Relaxed structures: Hf3TiCN3

The amount of Nb in Hf3TiCN3 was varied, by putting it in place of one Hf atom (next to 4 C and 2 N) in cells of 32 and 16 atoms. In each cell the atoms and the lattice relaxed.

Hf3TiCN3 (P4mm), relaxed in rSCAN (VASP):
{"group": "P4mm", "cell": {"a": 3.175, "c": 8.953}, "sites": [["C", "1a", 0, 0, 0.2451], ["Hf", "1a", 0, 0, 0.4942], ["Hf", "1b", 0.5, 0.5, 0.2395], ["Hf", "1b", 0.5, 0.5, 0.7607], ["N", "1a", 0, 0, 0.7529], ["N", "1b", 0.5, 0.5, 0.5049], ["N", "1b", 0.5, 0.5, 0.9979], ["Ti", "1a", 0, 0, 0.0048]]}

Nb substituting for Hf (next to 4 C and 2 N) in Hf3TiCN3 (P4mm), 8.33% Nb, relaxed in PBE (VASP):
{"group": "I4mm", "cell": {"a": 6.371, "c": 17.971}, "sites": [["C", "8c", 0.2488, 0.2488, 0.3722], ["Hf", "2a", 0, 0, 0.1293], ["Hf", "2a", 0, 0, 0.6316], ["Hf", "2a", 0, 0, 0.8691], ["Hf", "4b", 0, 0.5, 0.1299], ["Hf", "4b", 0, 0.5, 0.3701], ["Hf", "8c", 0.2487, 0.2487, 0.4968], ["N", "2a", 0, 0, 0.0029], ["N", "2a", 0, 0, 0.249], ["N", "2a", 0, 0, 0.5027], ["N", "2a", 0, 0, 0.7488], ["N", "4b", 0, 0.5, 0.0015], ["N", "4b", 0, 0.5, 0.2493], ["N", "8c", 0.2497, 0.2497, 0.6265], ["Nb", "2a", 0, 0, 0.3692], ["Ti", "8c", 0.242, 0.242, 0.2534]]}

Nb substituting for Hf (next to 4 C and 2 N) in Hf3TiCN3 (P4mm), 8.33% Nb, relaxed in rSCAN (VASP):
{"group": "I4mm", "cell": {"a": 6.338, "c": 17.886}, "sites": [["C", "8c", 0.2493, 0.2493, 0.3726], ["Hf", "2a", 0, 0, 0.1294], ["Hf", "2a", 0, 0, 0.6317], ["Hf", "2a", 0, 0, 0.869], ["Hf", "4b", 0, 0.5, 0.13], ["Hf", "4b", 0, 0.5, 0.37], ["Hf", "8c", 0.2486, 0.2486, 0.4965], ["N", "2a", 0, 0, 0.0033], ["N", "2a", 0, 0, 0.2483], ["N", "2a", 0, 0, 0.5034], ["N", "2a", 0, 0, 0.7486], ["N", "4b", 0, 0.5, 0.0019], ["N", "4b", 0, 0.5, 0.2491], ["N", "8c", 0.2497, 0.2497, 0.6262], ["Nb", "2a", 0, 0, 0.3689], ["Ti", "8c", 0.2425, 0.2425, 0.2537]]}

Nb substituting for Hf (next to 4 C and 2 N) in Hf3TiCN3 (P4mm), 16.7% Nb, relaxed in PBE (VASP):
16
Lattice="-3.1749 3.1749 0 -3.1749 -3.1749 0 3.1749 0 8.9806" pbc="T T T"
Ti -3.175 0 0.064
Ti 0 0 0.064
Nb -1.587 -1.587 2.129
C -3.175 0 2.195
C 0 0 2.195
Hf -1.587 1.587 2.158
Hf -3.175 0 4.432
Hf 0 0 4.432
N -1.587 -1.587 4.536
N -1.587 1.587 4.517
Hf -1.587 -1.587 6.831
N -3.175 0 6.763
N 0 0 6.763
Hf -1.587 1.587 6.827
N -1.587 -1.587 8.972
N -1.587 1.587 8.967

Nb substituting for Hf (next to 4 C and 2 N) in Hf3TiCN3 (P4mm), 16.7% Nb, relaxed in rSCAN (VASP):
16
Lattice="-3.1589 3.1589 0 -3.1589 -3.1589 0 3.1589 0 8.9399" pbc="T T T"
Ti -3.159 0 0.068
Ti 0 0 0.068
Nb -1.579 -1.579 2.118
Hf -1.579 1.579 2.145
C -3.159 0 2.192
C 0 0 2.192
Hf -3.159 0 4.407
Hf 0 0 4.407
N -1.579 -1.579 4.525
N -1.579 1.579 4.502
N -3.159 0 6.727
N 0 0 6.727
Hf -1.579 -1.579 6.803
Hf -1.579 1.579 6.796
N -1.579 -1.579 8.927
N -1.579 1.579 8.916
